Relaxed structures: TaZn8

Films of TaZn8 with (100) faces were cut to different thicknesses. Each has the bulk's composition, and bare surfaces. Indices refer to the conventional cell of the ordered crystal (I4/mmm). On the cubic axes of the simpler crystal in which Zn and Ta aren't told apart, (100) is of the type {110}. The in-plane lattice was held at the bulk's, and all atoms relaxed.

The (100) surface of TaZn8 (I4/mmm), 4.1 Å film, relaxed in r2SCAN:
9
Lattice="8.2039 0 0 0 3.8536 0 0 0 15.8359" pbc="T T F"
Zn 0 0 6.545
Zn 2.653 0 6.613
Zn 5.551 0 6.613
Zn 1.318 1.927 7.918
Ta 4.102 1.927 7.918
Zn 6.886 1.927 7.918
Zn 2.653 0 9.223
Zn 5.551 0 9.223
Zn 0 0 9.291

The (100) surface of TaZn8 (I4/mmm), 4.1 Å film, relaxed in PBEsol:
9
Lattice="8.1727 0 0 0 3.8304 0 0 0 15.8359" pbc="T T F"
Zn 0 0 6.547
Zn 2.647 0 6.611
Zn 5.526 0 6.611
Zn 1.315 1.915 7.918
Ta 4.086 1.915 7.918
Zn 6.858 1.915 7.918
Zn 2.647 0 9.225
Zn 5.526 0 9.225
Zn 0 0 9.288

The (100) surface of TaZn8 (I4/mmm), 12.3 Å film, relaxed in r2SCAN:
27
Lattice="8.2039 0 0 0 3.8536 0 0 0 24.0085" pbc="T T F"
Zn 0 0 6.526
Zn 2.742 0 6.706
Zn 5.462 0 6.706
Zn 1.333 1.927 7.6
Zn 6.871 1.927 7.6
Ta 4.102 1.927 8.111
Zn 0 0 9.238
Zn 2.609 0 9.372
Zn 5.595 0 9.372
Zn 1.419 1.927 10.565
Zn 6.785 1.927 10.565
Zn 4.102 1.927 10.74
Ta 0 0 12.004
Zn 2.744 0 12.004
Zn 5.46 0 12.004
Zn 4.102 1.927 13.269
Zn 1.419 1.927 13.443
Zn 6.785 1.927 13.443
Zn 2.609 0 14.636
Zn 5.595 0 14.636
Zn 0 0 14.77
Ta 4.102 1.927 15.898
Zn 1.333 1.927 16.409
Zn 6.871 1.927 16.409
Zn 2.742 0 17.302
Zn 5.462 0 17.302
Zn 0 0 17.482

The (100) surface of TaZn8 (I4/mmm), 12.3 Å film, relaxed in PBEsol:
27
Lattice="8.1727 0 0 0 3.8304 0 0 0 24.0085" pbc="T T F"
Zn 0 0 6.539
Zn 2.733 0 6.715
Zn 5.44 0 6.715
Zn 1.329 1.915 7.638
Zn 6.844 1.915 7.638
Ta 4.086 1.915 8.119
Zn 0 0 9.247
Zn 2.604 0 9.379
Zn 5.569 0 9.379
Zn 1.409 1.915 10.571
Zn 6.763 1.915 10.571
Zn 4.086 1.915 10.742
Ta 0 0 12.004
Zn 2.733 0 12.004
Zn 5.44 0 12.004
Zn 4.086 1.915 13.267
Zn 1.409 1.915 13.437
Zn 6.763 1.915 13.437
Zn 2.604 0 14.629
Zn 5.569 0 14.629
Zn 0 0 14.762
Ta 4.086 1.915 15.89
Zn 1.329 1.915 16.37
Zn 6.844 1.915 16.37
Zn 2.733 0 17.294
Zn 5.44 0 17.294
Zn 0 0 17.469

The (100) surface of TaZn8 (I4/mmm), 16.3 Å film, relaxed in r2SCAN:
36
Lattice="8.2039 0 0 0 3.8536 0 0 0 28.0949" pbc="T T F"
Zn 0 0 6.526
Zn 2.75 0 6.748
Zn 5.454 0 6.748
Zn 1.325 1.927 7.592
Zn 6.879 1.927 7.592
Ta 4.102 1.927 8.176
Zn 0 0 9.22
Zn 2.608 0 9.416
Zn 5.596 0 9.416
Zn 1.412 1.927 10.553
Zn 6.792 1.927 10.553
Zn 4.102 1.927 10.814
Ta 0 0 11.996
Zn 2.756 0 12.048
Zn 5.448 0 12.048
Zn 1.443 1.927 13.371
Zn 4.102 1.927 13.376
Zn 6.761 1.927 13.371
Zn 0 0 14.719
Zn 2.659 0 14.724
Zn 5.545 0 14.724
Zn 1.346 1.927 16.047
Zn 6.858 1.927 16.047
Ta 4.102 1.927 16.098
Zn 0 0 17.281
Zn 2.69 0 17.542
Zn 5.514 0 17.542
Zn 1.494 1.927 18.679
Zn 6.71 1.927 18.679
Zn 4.102 1.927 18.875
Ta 0 0 19.918
Zn 2.777 0 20.503
Zn 5.427 0 20.503
Zn 1.352 1.927 21.347
Zn 6.852 1.927 21.347
Zn 4.102 1.927 21.569

The (100) surface of TaZn8 (I4/mmm), 16.3 Å film, relaxed in PBEsol:
36
Lattice="8.1727 0 0 0 3.8304 0 0 0 28.0949" pbc="T T F"
Zn 0 0 6.542
Zn 2.741 0 6.758
Zn 5.431 0 6.758
Zn 1.322 1.915 7.635
Zn 6.85 1.915 7.635
Ta 4.086 1.915 8.187
Zn 0 0 9.232
Zn 2.603 0 9.428
Zn 5.57 0 9.428
Zn 1.402 1.915 10.565
Zn 6.771 1.915 10.565
Zn 4.086 1.915 10.817
Ta 0 0 12.006
Zn 2.744 0 12.053
Zn 5.428 0 12.053
Zn 1.433 1.915 13.378
Zn 4.086 1.915 13.373
Zn 6.74 1.915 13.378
Zn 0 0 14.722
Zn 2.654 0 14.717
Zn 5.519 0 14.717
Zn 1.342 1.915 16.042
Zn 6.831 1.915 16.042
Ta 4.086 1.915 16.089
Zn 0 0 17.278
Zn 2.684 0 17.53
Zn 5.488 0 17.53
Zn 1.483 1.915 18.667
Zn 6.689 1.915 18.667
Zn 4.086 1.915 18.863
Ta 0 0 19.908
Zn 2.764 0 20.46
Zn 5.409 0 20.46
Zn 1.345 1.915 21.337
Zn 6.828 1.915 21.337
Zn 4.086 1.915 21.553
